Relaxed structures: TaNbSe2Te2

In TaNbSe2Te2, one Nb atom in 4 was replaced by Al, V or Ga. All runs used one cell of 24 atoms, in which the atoms and the lattice relaxed.

Al substituting for Nb in TaNbSe2Te2 (P-6m2), 1 in 4, relaxed in PBE+D3(BJ) (VASP):
{"group": "P-6m2", "cell": {"a": 7.075, "c": 12.997}, "sites": [["Al", "1a", 0, 0, 0], ["Nb", "3j", 0.0109, 0.5055, 0], ["Se", "2i", "2/3", "1/3", 0.1228], ["Se", "6n", 0.1666, 0.3331, 0.1274], ["Ta", "1f", "2/3", "1/3", 0.5], ["Ta", "3k", 0.1764, 0.3527, 0.5], ["Te", "2g", 0, 0, 0.3636], ["Te", "6n", 0.501, 0.002, 0.3521]]}

V substituting for Nb in TaNbSe2Te2 (P-6m2), 1 in 4, spin-polarized, relaxed in PBE+D3(BJ) (VASP):
{"group": "P-6m2", "cell": {"a": 7.009, "c": 13.052}, "sites": [["Nb", "3j", 0.0037, 0.5018, 0], ["Se", "2i", "2/3", "1/3", 0.1248], ["Se", "6n", 0.163, 0.3259, 0.1242], ["Ta", "1f", "2/3", "1/3", 0.5], ["Ta", "3k", 0.1753, 0.3505, 0.5], ["Te", "2g", 0, 0, 0.3617], ["Te", "6n", 0.5006, 0.0012, 0.3517], ["V", "1a", 0, 0, 0]]}

Ga substituting for Nb in TaNbSe2Te2 (P-6m2), 1 in 4, relaxed in PBE+D3(BJ) (VASP):
{"group": "P-6m2", "cell": {"a": 7.107, "c": 12.943}, "sites": [["Ga", "1a", 0, 0, 0], ["Nb", "3j", 0.0134, 0.5067, 0], ["Se", "2i", "2/3", "1/3", 0.1223], ["Se", "6n", 0.1703, 0.3407, 0.1291], ["Ta", "1f", "2/3", "1/3", 0.5], ["Ta", "3k", 0.1758, 0.3517, 0.5], ["Te", "2g", 0, 0, 0.3631], ["Te", "6n", 0.501, 0.002, 0.3523]]}
